Relaxed structures from a DFT study of interstitial Mn in MgO (Fm-3m)

They can include metastable forms and reference structures, such as a clean host or a free molecule. Learned potentials proposed many of the starting structures, and made any amorphous part.

A periodic cell (Mg39MnO39, charge +3, atomic moments summing to 3.8 μB), relaxed in r2SCAN:
79
Lattice="-6.306 4.204 6.306 -6.306 -6.306 4.204 6.306 4.204 6.306" pbc="T T T"
Mg -2.006 -0.1 2.038
O -2.092 -2.114 2.084
O 0.033 -0.001 2.073
Mg -4.768 -0.542 4.086
Mn -3.173 1.034 4.12
Mg -4.203 -4.256 4.179
O -4.234 -2.286 4.182
Mg -2.058 -2.189 4.186
O -1.87 -0.189 4.172
Mg 0.119 -0.023 4.179
O 0.197 2.149 4.181
Mg 2.169 2.115 4.184
Mg -1.572 2.614 4.308
O -4.051 0.161 5.783
O -2.088 2.118 6.133
Mg -6.199 -4.247 6.303
O -4.169 -4.228 6.279
Mg -4.152 -2.195 6.259
O -6.3 -2.092 6.273
O -2.1 -2.099 6.269
Mg -1.999 -0.045 6.296
O 0.032 0.03 6.282
Mg -6.418 0.058 6.262
O -6.33 2.114 6.278
Mg 0.096 2.104 6.329
O 2.126 2.142 6.316
Mg -4.27 2.204 6.298
O -8.551 -4.347 6.75
O -4.149 -2.008 8.332
O -2.121 0.038 8.334
O -6.219 0.051 8.328
O -4.176 2.086 8.341
Mg -0.097 4.224 8.348
Mg -2.099 -2.086 8.363
O -8.361 -1.924 8.382
Mg -6.135 -1.935 8.356
Mg -0.002 -0.003 8.377
Mg -8.403 0.056 8.384
Mg 2.129 2.022 8.37
Mg -6.279 2.108 8.388
Mg -2.112 2.116 8.358
O -0.007 2.117 8.416
Mg -4.189 4.203 8.379
O -2.126 4.183 8.356
Mg -4.167 0.051 8.469
O 2.111 4.219 8.594
Mg -2.139 -0.042 10.399
O -10.512 -2.081 10.472
O -6.283 -2.097 10.469
Mg -4.192 -2.101 10.495
O -2.13 -2.077 10.522
Mg -0.015 -2.099 10.472
Mg -8.424 -2.015 10.507
O -8.379 0.001 10.483
Mg -6.302 0.014 10.487
O -4.183 -0.026 10.532
O -0.086 -0.045 10.538
Mg -0.187 1.93 10.509
O -2.16 2.019 10.533
O -6.254 2.072 10.483
Mg -4.203 2.105 10.498
O -4.178 4.194 10.482
Mg -2.173 4.207 10.48
O -0.208 4.181 10.485
O -2.127 6.335 10.487
Mg -0.111 6.345 10.483
O 1.889 6.521 10.475
Mg -8.408 0.004 12.586
O -6.335 -0.009 12.585
Mg -4.313 0.085 12.553
Mg -6.308 2.114 12.586
O -4.204 2.12 12.593
Mg -2.148 2.2 12.612
Mg -4.202 4.215 12.589
O -2.137 4.239 12.591
Mg -2.114 6.318 12.585
O -6.353 2.146 14.688
Mg -4.24 2.204 14.678
O -4.226 4.213 14.69

A periodic cell (Mg39MnO39, charge +1, atomic moments summing to 3.7 μB), relaxed in r2SCAN:
79
Lattice="-6.306 4.204 6.306 -6.306 -6.306 4.204 6.306 4.204 6.306" pbc="T T T"
Mg -2.001 -0.083 2.014
O -2.091 -2.119 2.092
O 0.041 -0.003 2.078
Mn -3.147 1.059 3.919
Mg -4.211 -4.234 4.199
O -4.237 -2.24 4.211
Mg -2.059 -2.168 4.207
O -1.856 -0.217 4.196
Mg 0.095 -0.023 4.199
O 0.165 2.148 4.204
Mg 2.157 2.109 4.205
Mg -4.647 -0.43 4.334
Mg -1.645 2.546 4.348
Mg -6.267 -4.225 6.29
O -4.185 -4.217 6.303
Mg -4.174 -2.164 6.341
O -6.302 -2.101 6.3
O -2.104 -2.113 6.304
Mg -6.375 0.03 6.34
O -4.237 -0.026 6.277
Mg -2.065 -0.016 6.285
O 0.031 0.026 6.304
O -6.327 2.107 6.304
Mg -4.229 2.137 6.281
O -2.051 2.148 6.282
O 2.128 2.113 6.321
Mg 0.081 2.101 6.359
O -4.16 -2.071 8.406
Mg -2.095 -2.074 8.399
O -8.358 -1.952 8.404
Mg -6.165 -1.968 8.396
Mg -8.403 0.042 8.405
O -6.273 0.038 8.4
Mg -4.17 0.034 8.387
O -2.101 0.028 8.38
Mg -0.007 0.004 8.393
Mg -6.275 2.107 8.407
O -4.184 2.111 8.373
Mg -2.104 2.113 8.382
O 0.006 2.112 8.426
Mg 2.12 2.078 8.405
Mg -4.191 4.207 8.391
O -2.107 4.207 8.396
Mg -0.029 4.219 8.393
O 2.101 4.205 8.439
O -10.496 -2.08 10.497
O -6.289 -2.098 10.491
Mg -4.184 -2.099 10.512
O -2.099 -2.101 10.504
Mg -8.409 -2.032 10.549
O -8.395 0.006 10.51
Mg -6.298 0.007 10.496
O -4.196 -0.008 10.493
Mg -2.122 -0.021 10.499
O -0.028 -0.029 10.507
Mg -0.127 1.978 10.503
O -6.243 2.063 10.502
Mg -4.192 2.103 10.488
O -2.133 2.075 10.499
O -4.181 4.202 10.499
Mg -2.144 4.2 10.499
O -0.151 4.172 10.514
O -2.115 6.32 10.505
Mg -0.085 6.343 10.498
O 1.866 6.541 10.499
Mg -4.29 0.089 12.521
Mg -8.406 0.003 12.611
O -6.332 0.002 12.591
O -2.093 0.001 12.636
Mg -6.314 2.125 12.601
O -4.202 2.13 12.595
Mg -2.12 2.132 12.596
Mg -4.193 4.209 12.609
O -2.119 4.219 12.608
Mg -2.104 6.306 12.599
O -6.349 2.154 14.697
Mg -4.229 2.186 14.697
O -4.208 4.219 14.707
Mg -6.294 2.1 16.782

A periodic cell (Mg39MnO39, charge -1, atomic moments summing to 2 μB), relaxed in r2SCAN:
79
Lattice="-6.306 4.204 6.306 -6.306 -6.306 4.204 6.306 4.204 6.306" pbc="T T T"
O -2.092 -2.145 2.112
Mg -2.007 -0.085 2.075
O 0.078 -0.068 2.104
Mg -4.191 -4.24 4.158
O -4.2 -2.139 4.234
Mg -2.114 -2.112 4.206
Mg 0.024 -0.007 4.202
Mg 2.143 2.104 4.222
Mg -4.24 -0.079 4.286
O -2.037 -0.057 4.268
O 0.121 2.107 4.257
O -4.431 1.949 4.521
Mg -1.791 2.19 4.5
O -8.053 -4.369 6.106
Mg -6.188 -4.238 6.281
O -4.175 -4.213 6.297
O -6.279 -2.128 6.313
Mg -4.2 -2.124 6.32
O -2.135 -2.097 6.325
Mg -6.335 -0.029 6.303
Mg -2.12 0.01 6.333
O -0.044 0.068 6.324
O 2.128 2.086 6.319
Mg -6.284 4.183 6.287
O -4.184 4.186 6.314
O 0.022 4.2 6.334
O 4.207 4.162 6.278
O -4.204 -0.059 6.363
O -6.365 2.082 6.359
Mg -4.231 2.083 6.391
O -2.06 2.112 6.415
Mg 0.076 2.115 6.399
Mg -2.101 4.22 6.356
Mg 2.121 4.213 6.363
Mg -6.248 -2.088 8.402
O -4.185 -2.125 8.421
Mg -2.107 -2.118 8.423
Mg -8.425 -0.035 8.373
O -6.316 -0.009 8.372
Mg -4.202 -0.024 8.382
O -2.093 -0.02 8.419
Mg 0.028 -0.025 8.415
Mg -6.311 2.072 8.4
O -4.187 2.099 8.394
Mg -2.066 2.086 8.439
O 0.014 2.076 8.443
Mg 2.122 2.061 8.44
O 2.105 4.04 8.421
Mg -4.178 4.205 8.386
O -2.094 4.193 8.424
Mg 0.044 4.211 8.437
O -8.286 -2.052 8.518
Mn 2.988 5.964 9.289
O -4.291 0.017 10.348
Mg -6.425 -0.031 10.394
Mg -4.199 2.219 10.395
O -8.443 0.002 10.498
Mg -2.104 -0.034 10.502
O 0.074 -0.028 10.453
O -6.333 2.074 10.477
O -2.119 2.074 10.504
Mg -0.01 2.057 10.529
Mg -2.099 4.177 10.526
O -0.039 4.151 10.518
O -4.188 4.254 10.452
O -2.101 6.288 10.516
Mg -0.033 6.282 10.509
Mg -4.669 0.485 12.152
O -4.43 2.361 12.403
O -6.472 0.026 12.539
Mg -8.444 -0.004 12.613
Mg -2.162 1.931 12.645
Mg -6.433 2.231 12.614
O -2.115 4.172 12.605
Mg -4.206 4.25 12.6
Mg -2.1 6.283 12.62
Mg -4.17 1.941 14.64
O -6.323 2.085 14.691
O -4.187 4.179 14.691

A periodic cell (Mg39MnO39, charge -1, atomic moments summing to 3.4 μB), relaxed in r2SCAN:
79
Lattice="-6.306 4.204 6.306 -6.306 -6.306 4.204 6.306 4.204 6.306" pbc="T T T"
O -2.09 -2.148 2.111
Mg -2.015 -0.115 2.052
O 0.05 -0.05 2.102
Mg -4.199 -4.235 4.17
O -4.203 -2.143 4.229
Mg -2.11 -2.114 4.211
Mg 0.026 -0.012 4.202
O 0.131 2.105 4.244
Mg 2.144 2.1 4.215
Mg -4.262 -0.112 4.281
O -2.034 -0.052 4.269
O -4.423 1.995 4.46
Mg -1.737 2.21 4.559
Mg -6.216 -4.234 6.279
O -4.186 -4.215 6.296
O -6.289 -2.127 6.313
Mg -4.201 -2.128 6.32
O -2.132 -2.101 6.32
Mg -6.333 -0.026 6.304
O -4.208 -0.043 6.343
Mg -2.118 0.001 6.333
O -0.025 0.055 6.32
O -6.354 2.08 6.347
O 2.133 2.084 6.321
Mg -6.286 4.181 6.284
O -4.19 4.187 6.308
O 0.013 4.197 6.322
Mg 2.123 4.202 6.341
O 4.212 4.164 6.279
Mg -4.231 2.085 6.375
O -2.066 2.11 6.428
Mg 0.097 2.11 6.414
Mg -2.11 4.225 6.363
Mg -6.243 -2.084 8.396
O -4.184 -2.118 8.415
Mg -2.107 -2.12 8.417
Mg -8.427 -0.031 8.379
O -6.315 -0.014 8.376
Mg -4.199 -0.018 8.38
O -2.092 -0.018 8.408
Mg 0.024 -0.021 8.414
Mg -6.305 2.072 8.4
O -4.197 2.1 8.393
Mg -2.074 2.091 8.44
O 0.015 2.079 8.445
Mg 2.122 2.062 8.438
O 2.099 4.068 8.412
Mg -4.19 4.207 8.388
O -2.1 4.195 8.425
Mg 0.025 4.201 8.435
O -8.321 -2.08 8.488
Mn 3.043 5.954 9.341
Mg -6.428 -0.036 10.39
O -4.249 0.009 10.366
Mg -4.195 2.209 10.399
O -8.442 -0.003 10.498
Mg -2.085 -0.034 10.461
O 0.053 -0.029 10.463
O -6.316 2.066 10.495
O -2.12 2.078 10.505
Mg -0.014 2.059 10.527
O -4.193 4.239 10.466
Mg -2.101 4.181 10.519
O -0.034 4.157 10.521
O -2.107 6.287 10.517
Mg -0.056 6.282 10.522
Mg -4.675 0.432 12.15
O -1.826 -0.11 12.402
O -4.367 2.302 12.454
Mg -8.446 -0.006 12.615
O -6.459 0.013 12.57
Mg -2.139 2.003 12.63
Mg -6.423 2.223 12.62
Mg -4.205 4.236 12.598
O -2.113 4.168 12.607
Mg -2.1 6.277 12.615
Mg -4.184 2.009 14.664
O -6.317 2.087 14.692
O -4.192 4.175 14.696

A periodic cell (Mg39MnO39, charge +5, atomic moments summing to 1.9 μB), relaxed in r2SCAN:
79
Lattice="-6.306 4.204 6.306 -6.306 -6.306 4.204 6.306 4.204 6.306" pbc="T T T"
Mg -1.749 -0.33 1.757
O -2.097 -2.145 2.117
O 0.069 -0.007 2.107
Mn -3.149 1.051 3.157
O -2.167 0.091 4.129
O -4.143 2.021 4.108
Mg -4.206 -4.234 4.204
O -4.206 -2.161 4.204
Mg -2.104 -2.227 4.209
Mg 0.136 0.009 4.207
O 0.072 2.106 4.194
Mg 2.133 2.099 4.199
Mg -4.564 -0.343 4.53
Mg -1.74 2.434 4.546
Mg -6.17 -4.218 6.298
O -4.178 -4.222 6.29
O -6.322 -2.126 6.295
O -2.122 -2.051 6.262
O -4.213 0.016 6.344
O -0.036 0.043 6.275
O -6.29 2.108 6.281
O -4.185 4.161 6.25
O 0.015 4.195 6.326
Mg -4.181 -2.179 6.362
Mg -6.39 0.025 6.372
Mg -2.112 0.02 6.42
Mg -4.204 2.108 6.426
O -2.101 2.104 6.361
Mg 0.088 2.108 6.402
O 2.123 2.143 6.357
O -8.403 -2.061 8.387
O -4.189 -2.1 8.381
Mg -2.102 -2.106 8.377
Mg -6.225 -2.035 8.379
Mg -8.418 -0.001 8.405
O -6.307 -0.002 8.405
Mg -4.196 -0.001 8.405
O -2.084 -0.001 8.405
Mg -0.001 -0.001 8.405
Mg -6.227 2.033 8.432
Mg 2.108 1.984 8.427
O -4.19 2.097 8.428
Mg -2.102 2.104 8.433
O 0.032 2.13 8.45
Mg -4.174 4.204 8.407
O -2.131 4.19 8.421
Mg -0.139 4.197 8.418
O 2.173 4.285 8.501
Mg -4.205 -2.11 10.383
O -2.103 -2.107 10.449
Mg -6.387 -0.028 10.439
Mg -2.111 -0.023 10.391
Mg -4.183 2.175 10.448
O -8.424 -0.025 10.503
O -4.212 -0.019 10.465
O -0.035 -0.045 10.537
O -2.125 2.047 10.549
Mg -0.089 2.003 10.515
O -6.324 2.123 10.515
O -4.177 4.219 10.52
Mg -2.134 4.204 10.505
O -0.074 4.21 10.513
O -2.131 6.317 10.491
Mg -0.138 6.31 10.495
Mg -8.433 -2.044 10.583
Mg -4.56 0.336 12.281
Mg -2.125 6.247 12.534
Mg -8.441 -0.003 12.612
O -6.379 -0.009 12.603
Mg -6.391 2.197 12.601
O -4.205 2.157 12.606
Mg -2.103 2.224 12.601
Mg -4.208 4.231 12.606
O -2.121 4.226 12.614
O -2.174 -0.095 12.684
O -6.274 2.072 14.667
Mg -4.198 2.216 14.69
O -4.223 4.202 14.711
Mg -6.222 2.093 16.717

A periodic cell (Mg39MnO39, charge +5, atomic moments summing to 3.7 μB), relaxed in r2SCAN:
79
Lattice="-6.306 4.204 6.306 -6.306 -6.306 4.204 6.306 4.204 6.306" pbc="T T T"
Mg -1.722 -0.285 1.813
O -2.096 -2.13 2.114
O 0.12 -0.022 2.086
Mn -3.155 1.053 3.156
O -2.023 0.11 4.097
Mg -4.21 -4.225 4.198
Mg -2.103 -2.184 4.203
O -4.21 -2.143 4.209
Mg 0.118 0.011 4.199
O 0.123 2.121 4.215
Mg 2.141 2.108 4.216
Mg -4.59 -0.298 4.485
Mg -1.716 2.388 4.492
Mg -6.189 -4.22 6.307
O -4.177 -4.215 6.295
O -6.317 -2.122 6.304
O -2.128 -2.05 6.267
O -4.214 0.008 6.327
O -0.015 0.036 6.283
O -6.303 2.102 6.287
O -2.098 2.105 6.333
O 0.005 4.2 6.32
O -8.33 -4.318 6.407
Mg -4.186 -2.152 6.356
Mg -6.392 0.014 6.365
Mg -2.106 0.022 6.383
Mg -4.205 2.097 6.378
Mg 0.086 2.109 6.392
O 2.127 2.138 6.363
O -8.402 -2.077 8.39
O -4.179 -2.093 8.399
Mg -2.097 -2.097 8.393
Mg -6.22 -2.038 8.395
Mg -8.424 -0.002 8.405
O -6.312 -0.002 8.405
Mg -4.189 -0.001 8.405
O -2.084 -0.001 8.405
Mg -0.002 -0.002 8.405
Mg -6.221 2.036 8.417
Mg 2.105 2.02 8.433
O -4.18 2.09 8.411
Mg -2.097 2.095 8.417
O 0.023 2.12 8.443
Mg -4.165 4.195 8.391
O -2.131 4.192 8.41
Mg -0.121 4.204 8.418
O 2.023 4.306 8.523
O -10.486 -2.141 10.448
Mg -4.205 -2.1 10.433
Mg -6.393 -0.017 10.445
Mg -2.108 -0.026 10.427
O 2.017 6.205 10.394
O -2.098 -2.108 10.478
O -8.438 -0.013 10.496
O -4.215 -0.011 10.481
O -0.016 -0.038 10.528
O -2.127 2.047 10.543
Mg -0.088 2.012 10.514
O -6.316 2.118 10.507
Mg -4.187 2.149 10.455
O -4.177 4.212 10.516
Mg -2.141 4.194 10.508
O -0.123 4.187 10.529
O -2.132 6.315 10.502
Mg -0.122 6.304 10.494
Mg -8.425 -2.057 10.556
Mg -4.587 0.291 12.323
Mg -8.446 0.008 12.608
O -6.427 0.014 12.588
O -4.212 2.138 12.601
Mg -6.395 2.188 12.602
Mg -2.106 2.181 12.608
Mg -4.21 4.22 12.613
O -2.132 4.213 12.621
Mg -2.12 6.258 12.562
O -6.285 2.082 14.675
Mg -4.202 2.18 14.684
O -4.217 4.202 14.712
Mg -6.222 2.091 16.726

A periodic cell (Mg39MnO39, atomic moments summing to 2.9 μB), relaxed in r2SCAN:
79
Lattice="-6.306 4.204 6.306 -6.306 -6.306 4.204 6.306 4.204 6.306" pbc="T T T"
Mg -2.045 -0.064 2.006
O -2.091 -2.133 2.069
O 0.042 -0.006 2.06
Mn -3.073 1.132 3.9
O -1.863 -0.242 4.108
Mg -4.224 -4.228 4.198
O -4.235 -2.219 4.219
Mg -2.066 -2.162 4.194
Mg 0.074 -0.012 4.187
O 0.151 2.149 4.217
Mg 2.143 2.104 4.204
Mg -4.573 -0.362 4.326
Mg -1.637 2.555 4.605
Mg -2.113 0.051 6.227
Mg -4.165 2.091 6.222
Mg -6.316 -4.227 6.305
O -4.198 -4.217 6.303
Mg -4.187 -2.158 6.337
O -6.311 -2.111 6.304
O -2.107 -2.096 6.295
O -4.29 -0.078 6.345
Mg -6.367 0.02 6.336
O 0.019 0.028 6.297
O -6.316 2.103 6.289
O 2.134 2.089 6.309
Mg 2.113 4.196 6.296
O 4.207 4.187 6.279
Mg 0.114 2.1 6.422
O -1.941 2.258 6.492
O -4.168 -2.086 8.412
Mg -2.103 -2.066 8.387
O -8.358 -1.961 8.418
Mg -6.181 -1.98 8.381
Mg -8.408 0.031 8.398
O -6.292 0.033 8.404
Mg -4.181 0.031 8.392
O -2.11 0.024 8.378
Mg -0.018 0.001 8.392
Mg -6.274 2.108 8.393
O -4.184 2.111 8.374
Mg -2.092 2.123 8.44
Mg 2.125 2.076 8.411
O 2.034 4.137 8.352
Mg -4.197 4.2 8.39
Mg -0.023 4.213 8.4
O -2.108 4.251 8.441
O 0.03 2.095 8.464
O 1.843 6.529 10.41
O -10.487 -2.089 10.492
O -6.295 -2.084 10.478
O -8.408 0.019 10.513
Mg -6.3 0.011 10.489
O -4.207 -0.009 10.48
Mg -2.116 -0.025 10.475
O -0.013 -0.034 10.493
Mg -0.097 1.991 10.519
O -6.249 2.064 10.497
Mg -4.197 2.1 10.486
O -2.127 2.086 10.497
O -4.186 4.2 10.497
Mg -2.132 4.197 10.511
O -0.123 4.167 10.522
O -2.116 6.322 10.505
Mg -0.081 6.339 10.486
Mg -8.41 -1.991 10.612
Mg -4.273 0.045 12.516
O -2.085 0.008 12.501
Mg -8.414 0.025 12.619
O -6.346 0.005 12.571
Mg -6.315 2.127 12.595
O -4.204 2.131 12.577
Mg -2.117 2.08 12.611
Mg -4.192 4.199 12.601
O -2.115 4.202 12.602
Mg -2.1 6.297 12.593
O -6.355 2.154 14.691
Mg -4.219 2.161 14.686
O -4.21 4.208 14.701
Mg -6.287 2.091 16.778

A periodic cell (Mg39MnO39, charge +2, atomic moments summing to 2.9 μB), relaxed in r2SCAN:
79
Lattice="-6.306 4.204 6.306 -6.306 -6.306 4.204 6.306 4.204 6.306" pbc="T T T"
O -2.096 -2.118 2.08
Mg -2.037 -0.08 2.053
O 0.031 0 2.072
Mg -4.689 -0.466 4.077
Mg -4.207 -4.241 4.181
O -4.246 -2.259 4.174
Mg -2.061 -2.181 4.186
O -1.867 -0.209 4.178
Mg 0.105 -0.027 4.179
Mn -3.155 1.054 4.175
O 0.18 2.15 4.184
Mg 2.161 2.117 4.181
Mg -1.615 2.578 4.28
O -4.1 0.115 5.945
O -2.078 2.127 6.191
Mg -6.231 -4.239 6.297
O -4.178 -4.218 6.279
Mg -4.163 -2.159 6.26
O -6.303 -2.095 6.279
O -2.099 -2.11 6.277
Mg -6.379 0.047 6.263
Mg -2.011 -0.046 6.301
O 0.032 0.021 6.284
O -6.334 2.115 6.283
Mg 0.079 2.101 6.321
O 2.123 2.127 6.299
Mg -4.265 2.195 6.302
O -8.509 -4.305 6.611
O -4.156 -2.024 8.343
O -6.232 0.046 8.338
Mg -0.078 4.219 8.341
Mg -2.103 -2.085 8.373
Mg -6.152 -1.951 8.365
O -8.361 -1.934 8.386
Mg -8.401 0.05 8.379
Mg -4.166 0.048 8.425
O -2.117 0.029 8.351
Mg -0.01 0.002 8.38
Mg 2.118 2.039 8.358
Mg -6.285 2.111 8.389
O -4.181 2.096 8.353
Mg -2.109 2.111 8.358
O -0.011 2.109 8.405
Mg -4.192 4.207 8.381
O -2.121 4.191 8.364
O 2.082 4.193 8.473
Mg -2.137 -0.036 10.444
O -10.513 -2.073 10.48
O -6.291 -2.096 10.463
Mg -4.194 -2.099 10.506
O -2.123 -2.085 10.513
Mg -0.018 -2.099 10.476
Mg -8.42 -2.028 10.508
O -8.384 0.002 10.483
Mg -6.293 0.011 10.486
O -4.186 -0.016 10.515
O -0.071 -0.035 10.528
O -2.148 2.036 10.521
Mg -0.153 1.961 10.502
O -6.252 2.064 10.483
Mg -4.201 2.098 10.493
O -4.179 4.195 10.481
Mg -2.158 4.201 10.482
O -0.177 4.169 10.479
O -2.124 6.327 10.487
Mg -0.102 6.345 10.482
O 1.871 6.528 10.483
Mg -8.41 0.003 12.587
O -6.335 -0.008 12.582
Mg -4.292 0.06 12.565
Mg -6.304 2.109 12.586
O -4.203 2.123 12.589
Mg -2.139 2.17 12.605
Mg -4.199 4.213 12.586
O -2.125 4.229 12.588
Mg -2.112 6.315 12.586
O -6.357 2.152 14.689
Mg -4.241 2.193 14.68
O -4.224 4.213 14.689

A periodic cell (Mg39MnO39, charge +2, atomic moments summing to 4.7 μB), relaxed in r2SCAN:
79
Lattice="-6.306 4.204 6.306 -6.306 -6.306 4.204 6.306 4.204 6.306" pbc="T T T"
O -2.093 -2.114 2.082
Mg -2.014 -0.073 2.051
O 0.037 -0.002 2.07
Mg -4.202 -4.244 4.178
O -4.237 -2.263 4.181
Mg -2.054 -2.19 4.186
Mg -4.721 -0.492 4.178
O -1.847 -0.224 4.178
Mg 0.116 -0.032 4.182
Mn -3.154 1.055 4.166
O 0.189 2.14 4.18
Mg 2.164 2.113 4.182
Mg -1.586 2.602 4.185
O -4.193 0.022 6.083
O -2.1 2.104 6.097
Mg -6.231 -4.233 6.27
O -4.18 -4.218 6.277
Mg -4.169 -2.161 6.287
O -6.305 -2.096 6.279
O -2.1 -2.113 6.279
Mg -2.016 -0.062 6.306
Mg -6.378 0.042 6.291
O 0.034 0.022 6.286
O -6.339 2.116 6.284
Mg 0.075 2.097 6.308
O 2.123 2.136 6.311
Mg -4.285 2.186 6.302
O -8.416 -4.214 6.477
O -4.178 2.099 8.345
Mg -2.103 -2.082 8.383
O -4.153 -2.043 8.364
O -8.37 -1.931 8.38
Mg -6.139 -1.94 8.373
O -6.251 0.046 8.36
Mg -4.17 0.041 8.381
O -2.115 0.034 8.352
Mg -0.012 0.005 8.379
Mg -8.407 0.051 8.383
Mg 2.121 2.049 8.374
Mg -6.284 2.109 8.394
Mg -2.113 2.109 8.37
O -0.014 2.118 8.399
Mg -4.19 4.208 8.377
O -2.119 4.183 8.353
Mg -0.072 4.222 8.355
O 2.105 4.216 8.571
O -10.515 -2.078 10.477
O -6.288 -2.104 10.469
Mg -4.191 -2.097 10.494
O -2.126 -2.087 10.521
Mg -0.018 -2.097 10.47
Mg -8.423 -2.037 10.494
O -8.384 -0.004 10.484
Mg -6.292 0.008 10.486
O -4.188 -0.022 10.513
Mg -2.134 -0.029 10.485
O -0.052 -0.035 10.506
Mg -0.165 1.95 10.493
O -6.245 2.06 10.484
Mg -4.2 2.095 10.483
O -2.149 2.054 10.502
O -4.177 4.196 10.482
Mg -2.162 4.205 10.482
O -0.187 4.179 10.483
O -2.127 6.327 10.486
Mg -0.112 6.351 10.479
O 1.853 6.545 10.482
Mg -8.413 0 12.582
O -6.336 -0.008 12.58
Mg -4.288 0.078 12.557
Mg -6.305 2.109 12.586
O -4.205 2.126 12.586
Mg -2.135 2.172 12.58
Mg -4.196 4.216 12.591
O -2.123 4.23 12.59
Mg -2.112 6.314 12.59
O -6.364 2.157 14.686
Mg -4.248 2.204 14.68
O -4.225 4.22 14.689

A periodic cell (Mg39MnO39, charge +4, atomic moments summing to 2.9 μB), relaxed in r2SCAN:
79
Lattice="-6.306 4.204 6.306 -6.306 -6.306 4.204 6.306 4.204 6.306" pbc="T T T"
Mg -1.974 -0.103 2.049
O -2.101 -2.103 2.092
O 0.038 0.001 2.075
Mn -3.17 1.037 4.122
Mg -4.196 -4.269 4.174
O -4.24 -2.305 4.18
Mg -2.057 -2.189 4.183
Mg -4.814 -0.578 4.205
O -1.875 -0.176 4.179
Mg 0.125 -0.02 4.182
Mg 2.185 2.097 4.167
O 0.227 2.153 4.172
Mg -1.527 2.65 4.221
O -4.051 0.159 5.784
O -2.204 2.015 5.889
Mg -6.162 -4.254 6.288
O -4.156 -4.243 6.271
Mg -4.137 -2.227 6.26
O -6.298 -2.088 6.265
O -2.095 -2.101 6.26
Mg -1.994 -0.062 6.284
O 0.032 0.044 6.282
Mg -6.453 0.074 6.277
O -6.333 2.116 6.278
Mg 0.131 2.102 6.305
Mg -4.292 2.205 6.291
O 2.138 2.176 6.343
O -8.564 -4.356 6.786
Mg -2.087 -2.09 8.345
O -4.142 -2 8.308
Mg -6.128 -1.916 8.34
O -6.215 0.058 8.328
O -2.118 0.053 8.321
O -4.17 2.083 8.336
O -2.142 4.149 8.328
O -8.352 -1.903 8.374
Mg -0.002 -0.008 8.371
Mg -8.406 0.068 8.389
Mg 2.137 1.987 8.399
Mg -6.278 2.11 8.394
Mg -2.128 2.107 8.442
O -0.004 2.142 8.405
Mg -4.191 4.192 8.371
Mg -0.152 4.224 8.371
Mg -4.166 0.063 8.454
O 2.261 4.354 8.912
Mg -4.185 -2.097 10.37
Mg -2.142 -0.052 10.394
O -10.511 -2.088 10.466
O -6.282 -2.118 10.479
O -2.145 -2.073 10.532
Mg -0.015 -2.103 10.465
Mg -8.438 -1.999 10.476
O -0.093 -0.053 10.536
O -8.372 0.003 10.481
Mg -6.301 0.012 10.49
O -4.183 -0.049 10.545
Mg -0.2 1.909 10.509
O -2.17 2.01 10.547
O -6.256 2.074 10.485
Mg -4.215 2.106 10.507
O -4.179 4.193 10.486
Mg -2.188 4.218 10.491
O -0.235 4.182 10.484
O -2.128 6.337 10.482
Mg -0.117 6.342 10.481
O 1.895 6.51 10.481
Mg -8.408 -0.002 12.574
O -6.332 -0.03 12.585
Mg -4.322 0.112 12.564
Mg -6.306 2.115 12.583
O -4.202 2.121 12.6
Mg -2.154 2.238 12.607
Mg -4.204 4.218 12.596
O -2.151 4.256 12.596
Mg -2.114 6.33 12.591
O -6.353 2.141 14.682
Mg -4.24 2.203 14.681
O -4.232 4.204 14.69

A periodic cell (Mg39MnO39, charge +4, atomic moments summing to 2.9 μB), relaxed in r2SCAN:
79
Lattice="-6.306 4.204 6.306 -6.306 -6.306 4.204 6.306 4.204 6.306" pbc="T T T"
O -2.096 -2.143 2.138
Mg -1.963 -0.016 2.095
O 0.035 -0.066 2.158
O -4.245 -2.038 4.13
Mg -4.295 -4.221 4.211
Mg -2.258 -2.085 4.221
O -2.083 -0.007 4.168
Mg 0.021 0.101 4.194
Mg 2.118 2.109 4.204
Mg -4.225 0.028 4.292
O 0.059 2.16 4.291
O -4.133 2.109 4.368
Mg -1.941 2.135 4.362
O 0.008 -0.066 6.243
Mg -6.298 -0.004 6.228
Mg -6.233 -4.196 6.294
O -4.233 -4.205 6.323
O -6.27 -2.102 6.26
Mg -4.205 -2.097 6.295
O -2.119 -2.111 6.265
O -4.166 -0.003 6.293
Mg -2.093 -0.023 6.305
Mg 0.039 1.991 6.35
O -6.317 2.092 6.293
O -2.012 2.145 6.349
O 2.089 2.137 6.349
Mg -6.299 4.183 6.3
O -4.249 4.186 6.331
O 4.246 4.181 6.342
O -8.201 -4.208 6.356
Mg -4.189 2.091 6.353
Mg -2.249 4.203 6.357
Mg -8.622 -0.034 8.186
O -6.317 -0.007 8.183
O 1.929 4.686 8.237
Mg -6.246 -2.091 8.269
Mg -4.159 -0.01 8.314
Mg -6.253 2.085 8.279
O -8.364 -2.07 8.443
O -4.195 -2.097 8.396
Mg -2.086 -2.112 8.387
O -2.055 -0.013 8.372
Mg -0.017 -0.04 8.398
Mg 2.073 1.995 8.396
O -4.196 2.077 8.4
Mg -2.087 2.077 8.405
O 0.034 2.14 8.375
Mg -4.217 4.186 8.42
O -2.13 4.202 8.405
Mg -0.121 4.152 8.537
Mg -6.948 0.027 9.888
O -3.963 -0.023 10.345
Mg -4.05 -2.158 10.404
Mg -4.095 2.098 10.439
O -8.655 0.001 10.496
Mg -1.973 -0.015 10.481
O 0.023 -0.012 10.49
O -2.061 2.093 10.491
Mg 0.013 2.101 10.498
O -4.245 4.152 10.513
Mg -2.129 4.212 10.5
O 0.004 4.213 10.517
O -2.142 6.303 10.531
O -6.174 -1.59 10.636
Mg -0.03 6.307 10.601
O -6.108 1.532 10.678
Mn -5.322 -0.152 11.481
Mg -1.995 2.111 12.548
Mg -4.243 4.165 12.544
O -2.172 4.167 12.544
Mg -8.519 0.003 12.632
O -4.223 1.867 12.572
Mg -2.094 6.29 12.592
Mg -6.371 2.095 12.684
O -6.49 -0.015 12.812
Mg -3.681 0.087 13.092
O -4.276 4.152 14.632
O -6.307 2.079 14.716
Mg -4.252 2.098 14.797
